Crystal record: WTa3Se6Te2 (P3m1)

WTa3Se6Te2 was built from WMo3Se6Te2 (P3m1; itself made from Mo2Se3Te by substitution) by replacing Mo by Ta.

rev-vdW-DF2: plane-wave DFT (VASP), gave the structure
r2SCAN: meta-GGA DFT (VASP), at the rev-vdW-DF2 geometry

Computing times, on virtual CPUs of a shared server
Method | k-points | One run
rev-vdW-DF2 (VASP) | 11×11×1 | 2.7 min on 12 CPUs
r2SCAN (VASP) | 11×11×1 | 38 min on 2 CPUs
One run is the wall time to compute the 12-atom cell from scratch, at fixed geometry with those k-points, plus any analysis of its bands, orbitals and charges, which differs between methods.

The density of states is a broadened average over interpolated bands, and can be 20% or more from the value at the Fermi level itself. The orbitals' densities at the program's own Fermi level add up to more than the rev-vdW-DF2 density of states. Two such values in three are over 10% too low, and some by half.

The crystal is trigonal (P3m1). Its primitive cell in extended XYZ format, in Å:
12
Lattice="3.0005 0 -1.7324 -3.0005 0 -1.7324 0 26.4939 0" pbc="T T T"
Se -1 14.953 -1.732
Se -1 18.304 -1.732
Se 0 21.367 0
Se -1 1.756 -1.732
Se -1 5.018 -1.732
Se 0 8.121 0
Ta 0 16.628 0
Ta -1 23.002 -1.732
Ta -1 9.761 -1.732
Te 0 24.953 0
Te 0 11.71 0
W 0 3.389 0

Method | Formation energy (eV/atom) | Volume per atom (Å³) | Density of states within 0.4 eV of E_F (states/eV per atom)
rev-vdW-DF2 | −0.587 | 22.95 | 0.58
r2SCAN | n/a | n/a | 0.52

It has no band gap in rev-vdW-DF2, and the states at the Fermi level are mainly Ta d.